Relaxed structures: TaWMo2S8

One point defect at a time was put into TaWMo2S8: Mo-on-S antisite (next to 2 Mo and 1 W); W-on-S antisite (next to 1 Mo and 2 W); Ta-on-Mo antisite (site 1 of 2). The perfect cell has 24 atoms. Its lattice was held, and the atoms relaxed.

TaWMo2S8 (Pmm2), relaxed in r2SCAN+rVV10:
{"group": "Pmm2", "cell": {"a": 3.217, "b": 12.302, "c": 5.574}, "sites": [["Mo", "1b", 0, 0.5, 0.6655], ["Mo", "1c", 0.5, 0, 0.832], ["S", "2g", 0, 0.1255, 0.6656], ["S", "2g", 0, 0.3724, 0.3365], ["S", "2h", 0.5, 0.1252, 0.1673], ["S", "2h", 0.5, 0.3742, 0.8299], ["Ta", "1d", 0.5, 0.5, 0.1693], ["W", "1a", 0, 0, 0.3345]]}

TaWMo2S8 (Pmm2), relaxed in rVV10:
{"group": "Pmm2", "cell": {"a": 3.258, "b": 12.317, "c": 5.646}, "sites": [["Mo", "1b", 0, 0.5, 0.6659], ["Mo", "1c", 0.5, 0, 0.832], ["S", "2g", 0, 0.127, 0.6659], ["S", "2g", 0, 0.371, 0.3365], ["S", "2h", 0.5, 0.1268, 0.1673], ["S", "2h", 0.5, 0.3725, 0.8299], ["Ta", "1d", 0.5, 0.5, 0.1684], ["W", "1a", 0, 0, 0.3346]]}

A neutral Mo-on-S antisite (next to 2 Mo and 1 W) in TaWMo2S8 (Pmm2), 24-atom cell, relaxed in r2SCAN+rVV10:
24
Lattice="-6.4333 0 0 3.2166 0 5.574 0 12.3024 0" pbc="T T T"
S -4.843 4.303 0.936
S -1.59 4.303 0.936
S -4.822 7.427 0.948
S -1.612 7.427 0.948
Mo -4.84 0.229 0.956
Mo -1.593 0.229 0.956
S -3.217 10.944 1.839
S -3.217 1.702 1.914
Mo 0 2.731 1.866
Mo -3.217 5.85 1.871
Mo 0 5.865 1.857
S 0 11.013 1.863
W -3.217 0.139 3.714
W 0 0.221 3.69
S -3.217 4.328 3.702
S 0 4.297 3.693
S -3.217 7.491 3.68
S 0 7.462 3.682
S -1.644 1.693 4.622
S 1.644 1.693 4.622
Ta -1.627 5.893 4.635
Ta 1.627 5.893 4.635
S -1.581 10.946 4.661
S 1.581 10.946 4.661

A neutral Mo-on-S antisite (next to 2 Mo and 1 W) in TaWMo2S8 (Pmm2), 24-atom cell, relaxed in rVV10:
24
Lattice="-6.5163 0 0 3.2582 0 5.646 0 12.3173 0" pbc="T T T"
S -4.903 4.321 0.944
S -1.613 4.321 0.944
Mo -4.905 0.194 0.974
Mo -1.612 0.194 0.974
S -4.885 7.492 0.958
S -1.631 7.492 0.958
S -3.258 1.688 1.944
Mo 0 2.716 1.884
Mo -3.258 5.895 1.895
Mo 0 5.905 1.878
S -3.258 10.901 1.867
S 0 10.968 1.89
W 0 0.189 3.736
S 0 4.315 3.74
S -3.258 4.352 3.748
S 0 7.527 3.725
S -3.258 7.56 3.727
W -3.258 0.1 3.766
S -1.666 1.68 4.687
S 1.666 1.68 4.687
Ta -1.649 5.939 4.691
Ta 1.649 5.939 4.691
S -1.602 10.903 4.724
S 1.602 10.903 4.724

A neutral W-on-S antisite (next to 1 Mo and 2 W) in TaWMo2S8 (Pmm2), 24-atom cell, relaxed in r2SCAN+rVV10:
24
Lattice="-6.4333 0 0 3.2166 0 5.574 0 12.3024 0" pbc="T T T"
Mo -4.825 0.176 0.928
Mo -1.608 0.275 0.908
S -4.825 4.313 0.942
S -1.608 4.269 0.906
S -4.825 7.427 0.963
S -1.608 7.4 0.973
S -3.26 1.735 1.831
S 0.043 1.735 1.831
Mo -3.235 5.822 1.851
Mo 0.019 5.822 1.851
S -3.198 10.979 1.869
S -0.018 10.979 1.869
W -3.243 0.27 3.711
W 0.026 0.27 3.711
S -3.236 4.258 3.73
S 0.019 4.258 3.73
S -3.212 7.438 3.689
S -0.004 7.438 3.689
W 1.608 2.638 4.643
S -1.608 10.983 4.608
S 1.608 11.053 4.64
S -1.608 1.727 4.681
Ta -1.608 5.867 4.681
Ta 1.608 5.89 4.651

A neutral W-on-S antisite (next to 1 Mo and 2 W) in TaWMo2S8 (Pmm2), 24-atom cell, relaxed in rVV10:
24
Lattice="-6.5163 0 0 3.2582 0 5.646 0 12.3173 0" pbc="T T T"
Mo -4.887 0.14 0.936
Mo -1.629 0.241 0.915
S -1.629 4.288 0.925
S -4.887 4.339 0.957
S -4.887 7.498 0.977
S -1.629 7.466 0.986
S -3.302 1.724 1.849
S 0.044 1.724 1.849
Mo -3.278 5.869 1.878
Mo 0.019 5.869 1.878
S -3.243 10.936 1.889
S -0.015 10.936 1.889
S -3.256 7.503 3.742
S -0.002 7.503 3.742
W -3.287 0.238 3.757
W 0.029 0.238 3.757
S -3.275 4.276 3.78
S 0.017 4.276 3.78
S -1.629 1.717 4.739
W 1.629 2.601 4.706
Ta -1.629 5.915 4.743
Ta 1.629 5.927 4.714
S -1.629 10.94 4.668
S 1.629 11.009 4.697

A neutral Ta-on-Mo antisite (site 1 of 2) in TaWMo2S8 (Pmm2), 24-atom cell, relaxed in r2SCAN+rVV10:
{"group": "Amm2", "cell": {"a": 12.302, "b": 6.433, "c": 11.148}, "sites": [["Mo", "2b", 0.5, 0, 0.6668], ["Mo", "4d", 0, 0.25, 0.5839], ["S", "4c", 0.1254, 0, 0.1671], ["S", "4c", 0.1254, 0, 0.6671], ["S", "4c", 0.3695, 0, 0.3333], ["S", "4c", 0.3731, 0, 0.8324], ["S", "8f", 0.1252, 0.25, 0.4163], ["S", "8f", 0.3732, 0.2486, 0.5838], ["Ta", "2b", 0.5, 0, 0.1692], ["Ta", "4e", 0.5, 0.2462, 0.4153], ["W", "2a", 0, 0, 0.3327], ["W", "2a", 0, 0, 0.8327]]}

A neutral Ta-on-Mo antisite (site 1 of 2) in TaWMo2S8 (Pmm2), 24-atom cell, relaxed in rVV10:
{"group": "Amm2", "cell": {"a": 12.317, "b": 6.516, "c": 11.292}, "sites": [["Mo", "2b", 0.5, 0, 0.6668], ["Mo", "4d", 0, 0.25, 0.5839], ["S", "4c", 0.127, 0, 0.167], ["S", "4c", 0.127, 0, 0.667], ["S", "4c", 0.3687, 0, 0.3333], ["S", "4c", 0.3711, 0, 0.8321], ["S", "8f", 0.1268, 0.25, 0.4163], ["S", "8f", 0.3712, 0.2482, 0.5839], ["Ta", "2b", 0.5, 0, 0.1681], ["Ta", "4e", 0.5, 0.248, 0.4159], ["W", "2a", 0, 0, 0.3327], ["W", "2a", 0, 0, 0.8327]]}
